Crystal record: Ti6C3S2 (C2/m)

This crystal was modelled from Ti6C3O2 (C2/m) by replacing O by S.

r2SCAN: meta-GGA DFT (our DFT code), gave the structure
HSE06: hybrid DFT (our DFT code), relaxed for itself
PBEsol: plane-wave DFT (our DFT code), relaxed for itself
MACE-MPA-0: machine-learned potential, relaxed for itself

Computing times, on virtual CPUs of a shared AMD EPYC server
Method | k-points | One run
r2SCAN (our DFT code) | 7×7×6 | 79 s on 1 CPU
r2SCAN (VASP) | 7×7×6 | not given
PBEsol (our DFT code) | 7×7×6 | 63 s on 1 CPU
SCAN+rVV10 (VASP) | 7×7×6 | not given
r2SCAN (our DFT code, second run) | 7×7×6 | 49 s on 1 CPU
HSE06 (our DFT code) | 7×7×6 | 2.2 min on 6 CPUs
MACE-MPA-0 | n/a | under 1 s on 1 CPU
PBEsol+DMFT (w2dynamics) | 8×8×6 | not given
One run is the wall time to compute the 11-atom cell from scratch, at fixed geometry with those k-points, plus any analysis of its bands, orbitals and charges, which differs between methods. DMFT's k-points and times are for primitive cells, which can have fewer atoms, and one run covers its bands and all the iterations of its loop.

The formation energy's elemental references include diamond-cubic C and the S8 molecule. HSE06 tends to make a metal's bands too wide and its moments too large, so a GGA is often nearer to measurement. The density of states is a broadened average over interpolated bands, and can be 20% or more from the value at the Fermi level itself.

{"space_group": "C2/m (No. 12)", "abc_angstrom": [5.485, 9.495, 5.87], "angles": [90, 108.27, 90], "sites": [["C", "2a", 0, 0, 0], ["C", "4g", 0, 0.3322, 0], ["S", "4h", 0, 0.1649, 0.5], ["Ti", "4i", 0.7374, 0, 0.1918], ["Ti", "8j", 0.2303, 0.1703, 0.2023]]}

At 0 K, PBEsol finds no imaginary vibration at the zone centre.

Property | Method and value
Formation energy (eV/atom) | r2SCAN gives −1.232, HSE06 gives −1.195, PBEsol gives −1.159, MACE-MPA-0 gives −1.076
Volume per atom (Å³) | r2SCAN gives 13.20, HSE06 gives 12.94, PBEsol gives 12.82, MACE-MPA-0 gives 13.11
Bulk modulus (GPa) | MACE-MPA-0 gives 142
Density of states within 0.4 eV of E_F (states/eV per atom) | r2SCAN gives 0.49, HSE06 gives 0.36, PBEsol gives 0.50

It has no band gap in r2SCAN, and the states at the Fermi level are mainly Ti d. It has none in HSE06 either. Dynamical mean-field theory (PBEsol+DMFT in w2dynamics; U = 4.6 eV and J = 0.57 eV on Ti d; a static U of 3 eV on S p) describes the paramagnet at 600 K. Such results depend on U and J, and some true Mott insulators stay metals. The paramagnet is a Fermi liquid. It has a mass enhancement of 1.2 and no large unscreened d moment.